Computed properties of Y3AsSe3 (R3m)

This crystal was built from Tl3AsSe3 (R3m) by replacing Tl by Y.

Method
We optimised the atoms and lattice with plane-wave PBEsol in VASP, keeping the symmetry.

Computing times, on virtual CPUs of a shared server
Method | k-points | One run
PBEsol (VASP) | 6×6×6 | 90 s on 1 CPU
One run is the wall time to compute the 7-atom cell from scratch, at fixed geometry with those k-points, plus any analysis of its bands, orbitals and charges, which differs between methods.

The cell's proportions changed by 24% as it relaxed. A machine-learned potential finds that this structure, once disturbed, distorts and gains at least 480 meV per atom. The density of states is a broadened average over interpolated bands, and can be 20% or more from the value at the Fermi level itself. PBEsol: This metal's phonons change too much with the k-mesh or smearing to give.

Structure
The crystal is trigonal (R3m). Its primitive cell in extended XYZ format, in Å:
7
Lattice="4.9201 2.8406 1.9318 -4.9201 2.8406 1.9318 0 -5.6813 1.9318" pbc="T T T"
As 0 0 3.679
Se -2.629 -1.518 2.862
Se 0 3.036 2.862
Se 2.629 -1.518 2.862
Y -2.02 1.166 1.878
Y 2.02 1.166 1.878
Y 0 -2.332 1.878

Properties
Property | PBEsol
Formation energy (eV/atom) | −1.061
Volume per atom (Å³) | 23.14
Density of states at E_F (states/eV per atom) | 0.84

It has no band gap in PBEsol, and the states at the Fermi level are mainly Y d. Local-orbital revPBE in the program SIESTA has no result, as its relaxation didn't settle in 14 steps. The machine-learned potential PET-MAD-S 1.6 has no result, as its cell changes shape by over a third as it relaxes.